MgHgZn2Te4 (Ama2)

This crystal was built from MgCdZn2Te4 (I-42m) by replacing Cd by Hg, then rearranging the Zn and Hg atoms into a pattern of space group Ama2.

We optimised the atoms and lattice with plane-wave HSE06 in VASP, keeping the symmetry. For comparison we relaxed it with r2SCAN (VASP).

Computing times, on virtual CPUs of a shared AMD EPYC server
Method | k-points | One run
HSE06 (VASP) | 2×2×2 | 6.1 min on 16 CPUs
r2SCAN (VASP) | 4×4×3 | 3.6 min on 12 CPUs
r2SCAN-L (VASP) | 4×4×3 | 7.7 min on 6 CPUs
PBE0 (VASP) | 2×2×2 | 3.6 min on 16 CPUs
One run is the wall time to compute the 16-atom cell from scratch, at fixed geometry with those k-points, plus any analysis of its bands, orbitals and charges, which differs between methods. Semilocal runs correct the energies, forces and stresses of HSE06 (VASP) for a coarse k-mesh, and a single run's time leaves them out.

Spin-orbit coupling is left out of the properties listed below, though the crystal holds Hg and Te. The HSE06 k-mesh is coarse, which can put its gap about 0.05 eV off.

The crystal is orthorhombic (Ama2). Its primitive cell in extended XYZ format, in Å:
16
Lattice="3.1731 3.1709 -6.3023 -3.1731 -3.1709 -6.3023 -6.3386 6.3431 0" pbc="T T T"
Mg 3.145 3.142 -6.3
Mg -3.141 3.2 -6.3
Zn -3.167 6.343 -9.449
Zn 0.002 3.171 -9.449
Zn 0.002 0.002 -6.305
Zn 0.002 6.34 -6.305
Hg 0.002 3.171 -3.17
Hg -3.167 6.343 -3.17
Te -4.638 4.767 -11.051
Te -1.595 1.47 -4.748
Te 1.523 1.521 -7.926
Te -4.795 1.547 -7.786
Te -4.87 4.747 -4.748
Te -1.574 1.702 -11.051
Te -1.547 -1.546 -7.786
Te -1.519 4.821 -7.926

Property | HSE06 | r2SCAN
Band gap (eV) | 1.55 | 1.14
Formation energy (eV/atom) | −0.618 | −0.577
Volume per atom (Å³) | 31.69 | 31.50

In HSE06 the gap is direct in this ordered cell; the valence edge is mainly Te p; the conduction edge is mainly Te s and Hg s. PBE0 typically makes a semiconductor's gap 0.5 eV too wide. The hybrid PBE0 in the program VASP disagrees on the band gap, giving 2.18 eV. Local-orbital LDA in the program GPAW disagrees on the band gap, giving 0.54 eV.

At 0 K, the machine-learned potential PET-OMAD-S+D3(BJ) finds no imaginary vibration at the zone centre. In HSE06 another ordering, of space group C2, lies 7 meV/atom lower.